Relaxed structures: InAlPAs

The amount of S in InAlPAs was varied, by putting it in place of one As atom in cells of 32 and 16 atoms. In each cell the atoms and the lattice relaxed.

S substituting for As in InAlPAs (Pmm2), 12.5% S, spin-polarized, relaxed in PBE (VASP):
{"group": "Fmm2", "cell": {"a": 16.328, "b": 16.468, "c": 11.794}, "sites": [["Al", "8c", 0, 0.1219, 0.3673], ["Al", "8c", 0, 0.1268, 0.8723], ["Al", "16e", 0.2492, 0.1254, 0.3708], ["As", "4a", 0, 0, 0.9882], ["As", "8b", 0.25, 0.25, 0.489], ["As", "8c", 0, 0.2461, 0.4884], ["As", "8d", 0.2465, 0, 0.4881], ["In", "8d", 0.1239, 0, 0.6349], ["In", "8d", 0.1266, 0, 0.1278], ["In", "16e", 0.1249, 0.2496, 0.1303], ["P", "16e", 0.1247, 0.1263, 0.7628], ["P", "16e", 0.1249, 0.124, 0.2605], ["S", "4a", 0, 0, 0.4785]]}

S substituting for As in InAlPAs (Pmm2), 25% S, relaxed in PBE (VASP):
16
Lattice="0 -8.1368 0 -4.1149 -4.0684 -5.9227 4.1149 4.0684 -5.9227" pbc="T T T"
Al -0.009 -8.137 -11.814
Al -0.041 -4.068 -11.77
P -0.034 -6.112 -10.508
P -0.034 -2.025 -10.508
As -2.057 -4.068 -7.262
As 2.057 -4.068 -7.294
As -2.057 -8.137 -7.228
S 2.057 0 -7.165
Al 0.009 -4.068 -5.891
Al 0.041 0 -5.847
P 0.034 -6.093 -4.585
P 0.034 -2.044 -4.585
In -2.057 -10.169 -3.078
In -2.057 -6.105 -3.078
In 2.057 -6.092 -2.998
In 2.057 -2.044 -2.998
